Relaxed structures: Ba2Ag4Zn3Ga

One point defect at a time was put into Ba2Ag4Zn3Ga: Ag vacancy (site 1 of 3); Ag vacancy (site 2 of 3). The perfect cell has 30 atoms. Its lattice was held, and the atoms relaxed.

Ba2Ag4Zn3Ga (P-4m2), relaxed in r2SCAN:
{"group": "P-4m2", "cell": {"a": 4.724, "c": 10.457}, "sites": [["Ag", "1a", 0, 0, 0], ["Ag", "1b", 0.5, 0.5, 0], ["Ag", "2g", 0, 0.5, 0.3774], ["Ba", "2g", 0, 0.5, 0.7513], ["Ga", "1d", 0, 0, 0.5], ["Zn", "1c", 0.5, 0.5, 0.5], ["Zn", "2g", 0, 0.5, 0.12]]}

Ba2Ag4Zn3Ga (P-4m2), relaxed in PBEsol:
{"group": "P-4m2", "cell": {"a": 4.65, "c": 10.383}, "sites": [["Ag", "1a", 0, 0, 0], ["Ag", "1b", 0.5, 0.5, 0], ["Ag", "2g", 0, 0.5, 0.3765], ["Ba", "2g", 0, 0.5, 0.7513], ["Ga", "1d", 0, 0, 0.5], ["Zn", "1c", 0.5, 0.5, 0.5], ["Zn", "2g", 0, 0.5, 0.1217]]}

Ba2Ag4Zn3Ga (P-4m2), relaxed in r2SCAN+SOC:
{"group": "P-4m2", "cell": {"a": 4.716, "c": 10.478}, "sites": [["Ag", "1a", 0, 0, 0], ["Ag", "1b", 0.5, 0.5, 0], ["Ag", "2g", 0, 0.5, 0.3773], ["Ba", "2g", 0, 0.5, 0.7511], ["Ga", "1d", 0, 0, 0.5], ["Zn", "1c", 0.5, 0.5, 0.5], ["Zn", "2g", 0, 0.5, 0.1201]]}

A neutral Ag vacancy (site 1 of 3) in Ba2Ag4Zn3Ga (P-4m2), 30-atom cell, relaxed in r2SCAN:
{"group": "C222", "cell": {"a": 6.68, "b": 20.041, "c": 10.457}, "sites": [["Ag", "2b", 0, 0.5, 0], ["Ag", "4g", 0, 0.173, 0], ["Ag", "4g", 0, 0.3253, 0], ["Ag", "4k", 0.25, 0.25, 0.3917], ["Ag", "8l", 0.2496, 0.4202, 0.6303], ["Ba", "4k", 0.25, 0.25, 0.7384], ["Ba", "8l", 0.2448, 0.0813, 0.2398], ["Ga", "2d", 0, 0, 0.5], ["Ga", "4h", 0, 0.3422, 0.5], ["Zn", "2c", 0, 0.5, 0.5], ["Zn", "4h", 0, 0.1591, 0.5], ["Zn", "4k", 0.25, 0.25, 0.1359], ["Zn", "8l", 0.2489, 0.4132, 0.8873]]}

A neutral Ag vacancy (site 1 of 3) in Ba2Ag4Zn3Ga (P-4m2), 30-atom cell, relaxed in PBEsol:
{"group": "C222", "cell": {"a": 6.575, "b": 19.726, "c": 10.383}, "sites": [["Ag", "2b", 0, 0.5, 0], ["Ag", "4g", 0, 0.1742, 0], ["Ag", "4g", 0, 0.3265, 0], ["Ag", "4k", 0.25, 0.25, 0.3919], ["Ag", "8l", 0.2498, 0.0798, 0.6325], ["Ba", "4k", 0.25, 0.25, 0.7395], ["Ba", "8l", 0.2469, 0.0817, 0.2404], ["Ga", "2d", 0, 0, 0.5], ["Ga", "4h", 0, 0.3418, 0.5], ["Zn", "2c", 0, 0.5, 0.5], ["Zn", "4h", 0, 0.1593, 0.5], ["Zn", "4k", 0.25, 0.25, 0.1384], ["Zn", "8l", 0.2453, 0.0856, 0.8885]]}

A neutral Ag vacancy (site 1 of 3) in Ba2Ag4Zn3Ga (P-4m2), 30-atom cell, relaxed in r2SCAN+SOC:
{"group": "C222", "cell": {"a": 6.67, "b": 20.01, "c": 10.478}, "sites": [["Ag", "2b", 0, 0.5, 0], ["Ag", "4g", 0, 0.1731, 0], ["Ag", "4g", 0, 0.3251, 0], ["Ag", "4k", 0.25, 0.25, 0.3918], ["Ag", "8l", 0.2495, 0.4202, 0.6304], ["Ba", "4k", 0.25, 0.25, 0.7381], ["Ba", "8l", 0.2448, 0.0813, 0.2398], ["Ga", "2d", 0, 0, 0.5], ["Ga", "4h", 0, 0.3421, 0.5], ["Zn", "2c", 0, 0.5, 0.5], ["Zn", "4h", 0, 0.1591, 0.5], ["Zn", "4k", 0.25, 0.25, 0.1364], ["Zn", "8l", 0.2486, 0.413, 0.8871]]}

A neutral Ag vacancy (site 2 of 3) in Ba2Ag4Zn3Ga (P-4m2), 30-atom cell, relaxed in r2SCAN:
{"group": "C222", "cell": {"a": 6.68, "b": 20.041, "c": 10.457}, "sites": [["Ag", "2a", 0, 0, 0], ["Ag", "4g", 0, 0.1746, 0], ["Ag", "4g", 0, 0.3269, 0], ["Ag", "4k", 0.25, 0.25, 0.3919], ["Ag", "8l", 0.2483, 0.4201, 0.6302], ["Ba", "4k", 0.25, 0.25, 0.7388], ["Ba", "8l", 0.2465, 0.4188, 0.2399], ["Ga", "2d", 0, 0, 0.5], ["Ga", "4h", 0, 0.3407, 0.5], ["Zn", "2c", 0, 0.5, 0.5], ["Zn", "4h", 0, 0.158, 0.5], ["Zn", "4k", 0.25, 0.25, 0.1361], ["Zn", "8l", 0.2496, 0.4135, 0.8878]]}

A neutral Ag vacancy (site 2 of 3) in Ba2Ag4Zn3Ga (P-4m2), 30-atom cell, relaxed in PBEsol:
{"group": "C222", "cell": {"a": 6.575, "b": 19.726, "c": 10.383}, "sites": [["Ag", "2a", 0, 0, 0], ["Ag", "4g", 0, 0.1736, 0], ["Ag", "4g", 0, 0.3255, 0], ["Ag", "4k", 0.25, 0.25, 0.3927], ["Ag", "8l", 0.2479, 0.4203, 0.6328], ["Ba", "4k", 0.25, 0.25, 0.7392], ["Ba", "8l", 0.2482, 0.4185, 0.2402], ["Ga", "2d", 0, 0, 0.5], ["Ga", "4h", 0, 0.3409, 0.5], ["Zn", "2c", 0, 0.5, 0.5], ["Zn", "4h", 0, 0.1579, 0.5], ["Zn", "4k", 0.25, 0.25, 0.1389], ["Zn", "8l", 0.2442, 0.4146, 0.889]]}

A neutral Ag vacancy (site 2 of 3) in Ba2Ag4Zn3Ga (P-4m2), 30-atom cell, relaxed in r2SCAN+SOC:
{"group": "C222", "cell": {"a": 6.67, "b": 20.01, "c": 10.478}, "sites": [["Ag", "2a", 0, 0, 0], ["Ag", "4g", 0, 0.1747, 0], ["Ag", "4g", 0, 0.3268, 0], ["Ag", "4k", 0.25, 0.25, 0.3919], ["Ag", "8l", 0.2483, 0.4201, 0.6303], ["Ba", "4k", 0.25, 0.25, 0.7386], ["Ba", "8l", 0.2466, 0.4188, 0.2399], ["Ga", "2d", 0, 0, 0.5], ["Ga", "4h", 0, 0.3407, 0.5], ["Zn", "2c", 0, 0.5, 0.5], ["Zn", "4h", 0, 0.158, 0.5], ["Zn", "4k", 0.25, 0.25, 0.1363], ["Zn", "8l", 0.2497, 0.4134, 0.8876]]}
